Relaxed structures: PdSnF6

In PdSnF6, one Pd atom in 6 was replaced by Cr, In or Bi. All runs used one cell of 48 atoms, in which the atoms and the lattice relaxed.

PdSnF6 (P-31c), relaxed in r2SCAN+rVV10:
{"group": "P-31c", "cell": {"a": 5.016, "c": 9.876}, "sites": [["F", "12i", 0.0004, 0.3203, 0.1175], ["Pd", "2c", "1/3", "2/3", 0.25], ["Sn", "2b", 0, 0, 0]]}

Cr substituting for Pd in PdSnF6 (P-31c), 1 in 6, spin-polarized, relaxed in r2SCAN:
{"group": "R32", "cell": {"a": 8.823, "c": 29.406}, "sites": [["Cr", "3a", 0, 0, 0], ["F", "18f", 0.0892, 0.8862, 0.0393], ["F", "18f", 0.0939, 0.8612, 0.3749], ["F", "18f", 0.0962, 0.5485, 0.2157], ["F", "18f", 0.0985, 0.8673, 0.2107], ["F", "18f", 0.0988, 0.5489, 0.3779], ["F", "18f", 0.1038, 0.885, 0.879], ["Pd", "6c", 0, 0, 0.3319], ["Pd", "9e", 0, 0.3353, 0.5], ["Sn", "18f", 0.0037, 0.6756, 0.9177]]}

Cr substituting for Pd in PdSnF6 (P-31c), 1 in 6, spin-polarized, relaxed in PBEsol:
{"group": "R32", "cell": {"a": 8.87, "c": 29.243}, "sites": [["Cr", "3b", 0, 0, 0.5], ["F", "18f", 0.0889, 0.8876, 0.5393], ["F", "18f", 0.0925, 0.8619, 0.8747], ["F", "18f", 0.095, 0.5476, 0.7151], ["F", "18f", 0.101, 0.5654, 0.3771], ["F", "18f", 0.1011, 0.5505, 0.8775], ["F", "18f", 0.1065, 0.8857, 0.3786], ["Pd", "6c", 0, 0, 0.168], ["Pd", "9d", 0, 0.3345, 0], ["Sn", "18f", 0.0042, 0.6756, 0.4176]]}

Cr substituting for Pd in PdSnF6 (P-31c), 1 in 6, spin-polarized, relaxed in r2SCAN+rVV10:
{"group": "R32", "cell": {"a": 8.703, "c": 29.321}, "sites": [["Cr", "3b", 0, 0, 0.5], ["F", "18f", 0.0932, 0.8872, 0.5391], ["F", "18f", 0.0954, 0.87, 0.7104], ["F", "18f", 0.0969, 0.5446, 0.8778], ["F", "18f", 0.0977, 0.5664, 0.5416], ["F", "18f", 0.1017, 0.8871, 0.379], ["F", "18f", 0.1021, 0.5516, 0.7155], ["Pd", "6c", 0, 0, 0.168], ["Pd", "9d", 0, 0.3353, 0], ["Sn", "18f", 0.0037, 0.6749, 0.4177]]}

In substituting for Pd in PdSnF6 (P-31c), 1 in 6, relaxed in r2SCAN:
{"group": "R32", "cell": {"a": 8.897, "c": 29.771}, "sites": [["F", "18f", 0.087, 0.8697, 0.5417], ["F", "18f", 0.0923, 0.5412, 0.3745], ["F", "18f", 0.0986, 0.567, 0.0445], ["F", "18f", 0.1003, 0.5617, 0.5426], ["F", "18f", 0.1009, 0.8819, 0.214], ["F", "18f", 0.1011, 0.8796, 0.0486], ["In", "3b", 0, 0, 0.5], ["Pd", "6c", 0, 0, 0.1668], ["Pd", "9d", 0, 0.3224, 0], ["Sn", "18f", 0.0022, 0.6605, 0.4162]]}

In substituting for Pd in PdSnF6 (P-31c), 1 in 6, relaxed in PBEsol:
{"group": "R32", "cell": {"a": 8.969, "c": 29.69}, "sites": [["F", "18f", 0.0879, 0.8724, 0.042], ["F", "18f", 0.0953, 0.5462, 0.876], ["F", "18f", 0.0954, 0.5553, 0.5453], ["F", "18f", 0.0965, 0.873, 0.3768], ["F", "18f", 0.0971, 0.8784, 0.7115], ["F", "18f", 0.0989, 0.5573, 0.2129], ["In", "3a", 0, 0, 0], ["Pd", "6c", 0, 0, 0.3335], ["Pd", "9e", 0, 0.3287, 0.5], ["Sn", "18f", 0.003, 0.6732, 0.2495]]}

In substituting for Pd in PdSnF6 (P-31c), 1 in 6, relaxed in r2SCAN+rVV10:
{"group": "R32", "cell": {"a": 8.744, "c": 29.697}, "sites": [["F", "18f", 0.0946, 0.8726, 0.5415], ["F", "18f", 0.0951, 0.8682, 0.3778], ["F", "18f", 0.0976, 0.5551, 0.5425], ["F", "18f", 0.0988, 0.8833, 0.0482], ["F", "18f", 0.0995, 0.5456, 0.3744], ["F", "18f", 0.1076, 0.8842, 0.214], ["In", "3b", 0, 0, 0.5], ["Pd", "6c", 0, 0, 0.167], ["Pd", "9d", 0, 0.3256, 0], ["Sn", "18f", 0.0012, 0.6598, 0.4162]]}

Bi substituting for Pd in PdSnF6 (P-31c), 1 in 6, relaxed in r2SCAN:
{"group": "R32", "cell": {"a": 9.013, "c": 29.836}, "sites": [["Bi", "3a", 0, 0, 0], ["F", "18f", 0.0874, 0.871, 0.7138], ["F", "18f", 0.0892, 0.568, 0.5441], ["F", "18f", 0.0932, 0.8764, 0.5452], ["F", "18f", 0.0949, 0.5356, 0.8745], ["F", "18f", 0.095, 0.8604, 0.0446], ["F", "18f", 0.1057, 0.5561, 0.0447], ["Pd", "6c", 0, 0, 0.3336], ["Pd", "9e", 0, 0.3258, 0.5], ["Sn", "18f", 0.0021, 0.6512, 0.0852]]}

Bi substituting for Pd in PdSnF6 (P-31c), 1 in 6, relaxed in PBEsol:
{"group": "R32", "cell": {"a": 9.079, "c": 29.81}, "sites": [["Bi", "3a", 0, 0, 0], ["F", "18f", 0.0832, 0.869, 0.7118], ["F", "18f", 0.0854, 0.557, 0.545], ["F", "18f", 0.0935, 0.8624, 0.0447], ["F", "18f", 0.0956, 0.539, 0.8752], ["F", "18f", 0.1022, 0.8733, 0.544], ["F", "18f", 0.1029, 0.883, 0.3785], ["Pd", "6c", 0, 0, 0.334], ["Pd", "9e", 0, 0.3292, 0.5], ["Sn", "18f", 0.0006, 0.6526, 0.0852]]}

Bi substituting for Pd in PdSnF6 (P-31c), 1 in 6, relaxed in r2SCAN+rVV10:
{"group": "R32", "cell": {"a": 8.849, "c": 29.735}, "sites": [["Bi", "3b", 0, 0, 0.5], ["F", "18f", 0.0912, 0.8804, 0.0447], ["F", "18f", 0.0931, 0.858, 0.3773], ["F", "18f", 0.0941, 0.5628, 0.2112], ["F", "18f", 0.0956, 0.8736, 0.2139], ["F", "18f", 0.1016, 0.5399, 0.3744], ["F", "18f", 0.1024, 0.5499, 0.5444], ["Pd", "6c", 0, 0, 0.1667], ["Pd", "9d", 0, 0.3289, 0], ["Sn", "18f", 0.0033, 0.6521, 0.5853]]}
